Relaxed structures: Ag2O

In Ag2O at 2 GPa, every Ag atom was replaced by Na or In. Each began in the structure of Ag2O, and the atoms and the lattice relaxed at 2 GPa within its symmetry.

Ag2O (Pn-3m), at 2 GPa, relaxed in r2SCAN+D3(BJ) (VASP):
{"group": "Pn-3m", "origin": 2, "cell": {"a": 4.694}, "sites": [["Ag", "4c", 0, 0, 0.5], ["O", "2a", 0.25, 0.25, 0.25]]}

Ag2O (Pn-3m), at 2 GPa, relaxed in PBEsol (SIESTA):
{"group": "Pn-3m", "origin": 2, "cell": {"a": 4.696}, "sites": [["Ag", "4c", 0, 0, 0.5], ["O", "2a", 0.25, 0.25, 0.25]]}

Na2O (Pn-3m), at 2 GPa, relaxed in LDA (GPAW):
{"group": "Pn-3m", "origin": 2, "cell": {"a": 4.83}, "sites": [["Na", "4c", 0, 0, 0.5], ["O", "2a", 0.25, 0.25, 0.25]]}

Na2O (Pn-3m), at 2 GPa, relaxed in r2SCAN+D3(BJ) (VASP):
{"group": "Pn-3m", "origin": 2, "cell": {"a": 4.868}, "sites": [["Na", "4c", 0, 0, 0.5], ["O", "2a", 0.25, 0.25, 0.25]]}

Na2O (Pn-3m), at 2 GPa, relaxed in PBEsol (SIESTA):
{"group": "Pn-3m", "origin": 2, "cell": {"a": 4.911}, "sites": [["Na", "4c", 0, 0, 0.5], ["O", "2a", 0.25, 0.25, 0.25]]}

In2O (Pn-3m), at 2 GPa, relaxed in LDA (GPAW):
{"group": "Pn-3m", "origin": 2, "cell": {"a": 4.907}, "sites": [["In", "4c", 0, 0, 0.5], ["O", "2a", 0.25, 0.25, 0.25]]}

In2O (Pn-3m), at 2 GPa, relaxed in r2SCAN+D3(BJ) (VASP):
{"group": "Pn-3m", "origin": 2, "cell": {"a": 4.963}, "sites": [["In", "4c", 0, 0, 0.5], ["O", "2a", 0.25, 0.25, 0.25]]}

In2O (Pn-3m), at 2 GPa, relaxed in PBEsol (SIESTA):
{"group": "Pn-3m", "origin": 2, "cell": {"a": 4.999}, "sites": [["In", "4c", 0, 0, 0.5], ["O", "2a", 0.25, 0.25, 0.25]]}
